Crystal record: Ca3Pt4Ga2 (C2/m)

The starting structure is a calculated one from the Alexandria database (agm002203259).

Method
r2SCAN: meta-GGA DFT (our DFT code), gave the structure
HSE06: hybrid DFT (our DFT code), at the r2SCAN geometry
PBEsol: plane-wave DFT (our DFT code), relaxed for itself
SevenNet-l3i5: machine-learned potential, relaxed for itself

Computing times, on virtual CPUs of a shared AMD EPYC server
Method | k-points | One run
r2SCAN (our DFT code) | 8×8×4 | 2 min on 1 CPU
r2SCAN (VASP) | 8×8×4 | not given
PBEsol (our DFT code) | 8×8×4 | 1.7 min on 1 CPU
TM (VASP) | 8×8×4 | not given
HSE06 (our DFT code) | 8×8×4 | 74 s on 8 CPUs
SevenNet-l3i5 | n/a | under 1 s on 1 CPU
One run is the wall time to compute the 9-atom cell from scratch, at fixed geometry with those k-points, plus any analysis of its bands, orbitals and charges, which differs between methods.

HSE06 tends to make a metal's bands too wide and its moments too large, so a GGA is often nearer to measurement. The density of states is a broadened average over interpolated bands, and can be 20% or more from the value at the Fermi level itself.

Structure
The crystal is monoclinic (C2/m). Its primitive cell in extended XYZ format, in Å:
9
Lattice="5.2218 -2.1204 -0.0199 5.2218 2.1204 -0.0199 -1.5969 0 8.523" pbc="T T T"
Ca 0 0 0
Ca 3.006 0 5.241
Ca 5.841 0 3.242
Ga 2.899 0 1.873
Ga 5.948 0 6.61
Pt -0.019 0 5.365
Pt 8.866 0 3.118
Pt 1.426 0 7.751
Pt 7.421 0 0.733

Stability
At 0 K, PBEsol finds no imaginary vibration at the zone centre.

Properties
Formation energy (eV/atom): r2SCAN gives −0.966, PBEsol gives −0.858, SevenNet-l3i5 gives −0.909
Volume per atom (Å³): r2SCAN gives 20.96, PBEsol gives 20.56, SevenNet-l3i5 gives 21.41
Bulk modulus (GPa): PBEsol gives 88, SevenNet-l3i5 gives 79
Density of states at E_F (states/eV per atom): r2SCAN gives 0.44, HSE06 gives 0.37, PBEsol gives 0.47
Shear modulus (GPa): PBEsol gives 33, SevenNet-l3i5 gives 26
Debye temperature from elasticity (K): PBEsol gives 229, SevenNet-l3i5 gives 207
Highest phonon at Γ (cm⁻¹): PBEsol gives 246, SevenNet-l3i5 gives 207

It has no band gap in r2SCAN. It has none in HSE06 either. With 11×11×5 k-points in place of 8×8×4, r2SCAN gives a density of states at E_F of 0.39 states/eV per atom.